Relaxed structures: NbW2S4Se2

The amount of Al in NbW2S4Se2 was varied, by putting it in place of one W atom (next to 3 S and 3 Se) in cells of 27 and 18 atoms. In each cell the atoms and the lattice relaxed.

NbW2S4Se2 (Cm), relaxed in optB88-vdW (CP2K):
{"group": "Cm", "cell": {"a": 12.593, "b": 3.301, "c": 9.889, "beta": 120.83}, "sites": [["Nb", "2a", 0.0036, 0, 0.9993], ["S", "2a", 0.0007, 0, 0.7456], ["S", "2a", 0.1707, 0.5, 0.0908], ["S", "2a", 0.2796, 0.5, 0.799], ["S", "2a", 0.3311, 0, 0.4177], ["Se", "2a", 0.1022, 0, 0.4758], ["Se", "2a", 0.4329, 0, 0.141], ["W", "2a", 0.1681, 0.5, 0.3342], ["W", "2a", 0.3364, 0, 0.6655]]}

Al substituting for W (next to 3 S and 3 Se) in NbW2S4Se2 (Cm), 16.7% Al, relaxed in PBE+D3(BJ) (our DFT code):
27
Lattice="6.1155 -4.8954 0.0738 6.1155 4.8954 0.0738 -4.9398 0 8.3375" pbc="T T T"
S 1.697 -1.632 0.681
S 1.669 1.629 0.782
S 7.785 0.003 0.855
Se 4.582 3.264 1.236
Se 4.564 -3.271 1.278
Se 4.564 0.007 1.278
Al 0.572 -1.632 2.736
W 6.522 -3.168 2.91
W 6.522 -0.096 2.91
S 2.08 3.264 3.549
S 2.03 0.049 3.551
S 8.145 1.583 3.625
Se -1.082 0.003 3.976
Se 5.033 1.629 4.05
Se 4.913 -1.632 4.094
W 0.794 3.264 5.598
W 0.815 -3.311 5.664
W 0.815 0.048 5.664
S -3.625 -0.018 6.197
S 2.463 -1.632 6.284
S 2.49 1.65 6.271
S -0.597 -1.632 6.708
S -0.636 1.644 6.724
S 5.479 -0.012 6.797
Nb 1.192 1.618 8.329
Nb 1.194 -1.632 8.392
Nb 7.308 0.014 8.403

Al substituting for W (next to 3 S and 3 Se) in NbW2S4Se2 (Cm), 16.7% Al, relaxed in optB88-vdW (CP2K):
27
Lattice="6.3229 -4.9635 0.0569 6.3229 4.9635 0.0569 -5.132 0 8.4801" pbc="T T T"
S 1.7 -1.655 0.694
S 1.666 1.65 0.805
S 7.989 0.004 0.862
Se 4.784 3.309 1.223
Se 4.761 -3.316 1.277
Se 4.761 0.007 1.277
Al 0.614 -1.655 2.779
W 6.731 -3.215 2.941
W 6.731 -0.094 2.941
S 2.041 0.057 3.61
S 2.075 3.309 3.608
S 8.364 1.598 3.667
Se -1.083 0.006 4.04
Se 5.12 -1.655 4.138
Se 5.24 1.649 4.097
W 0.804 3.309 5.685
W 0.827 -3.358 5.751
W 0.827 0.049 5.751
S 2.481 -1.655 6.376
S 2.504 1.673 6.363
S 2.504 4.945 6.363
S -0.586 -1.655 6.802
S -0.621 1.664 6.816
S 5.702 -0.01 6.873
Nb 1.207 1.642 8.445
Nb 1.209 -1.655 8.513
Nb 7.53 0.013 8.502

Al substituting for W (next to 3 S and 3 Se) in NbW2S4Se2 (Cm), 25% Al, relaxed in PBE+D3(BJ) (our DFT code):
18
Lattice="6.1192 1.6382 0.0882 0.0047 6.5354 -0.0017 1.1949 -1.6352 8.4788" pbc="T T T"
S 1.707 4.898 0.683
S 1.65 1.634 0.819
Se 4.583 6.547 1.244
Se 4.609 3.275 1.331
Al 0.546 4.895 2.727
W 0.438 1.637 2.896
S 2.026 -0.002 3.595
S 2.044 3.267 3.598
Se 5.009 1.627 4.125
Se 5.014 4.921 4.118
W 0.813 0.023 5.717
W 0.818 3.239 5.701
S 2.511 1.631 6.323
S 2.486 4.901 6.306
S 5.512 0.005 6.855
S 5.491 3.269 6.877
Nb 1.211 1.632 8.377
Nb 1.222 4.901 8.388

Al substituting for W (next to 3 S and 3 Se) in NbW2S4Se2 (Cm), 25% Al, relaxed in r2SCAN+D3(BJ) (our DFT code):
18
Lattice="6.2755 1.651 0.0691 0.0057 6.5829 -0.0002 1.1974 -1.645 8.5291" pbc="T T T"
S 1.689 4.935 0.71
S 1.633 1.647 0.845
Se 4.747 6.597 1.214
Se 4.789 3.298 1.327
Al 0.528 4.934 2.763
W 0.446 1.649 2.936
S 2.022 0.001 3.618
S 2.031 3.295 3.623
Se 5.188 1.642 4.128
Se 5.186 4.946 4.124
W 0.817 0.033 5.744
W 0.819 3.255 5.734
S 2.474 4.938 6.334
S 2.504 1.644 6.361
S 5.685 0.009 6.857
S 5.662 3.293 6.89
Nb 1.211 1.652 8.416
Nb 1.223 4.934 8.425

Al substituting for W (next to 3 S and 3 Se) in NbW2S4Se2 (Cm), 25% Al, relaxed in optB88-vdW (CP2K):
18
Lattice="6.3122 1.6596 0.0693 0.0017 6.6323 -0.001 1.2052 -1.659 8.6062" pbc="T T T"
S 1.712 4.972 0.692
S 1.646 1.657 0.848
Se 4.782 6.64 1.238
Se 4.791 3.32 1.326
Al 0.579 4.967 2.759
W 0.432 1.659 2.95
S 2.025 0.001 3.655
S 2.039 3.306 3.657
Se 5.191 1.659 4.175
Se 5.199 4.986 4.167
W 0.818 0.026 5.806
W 0.821 3.285 5.792
S 2.518 1.654 6.416
S 2.493 4.976 6.397
S 5.713 0.002 6.931
S 5.695 3.315 6.958
Nb 1.225 1.656 8.495
Nb 1.232 4.976 8.503
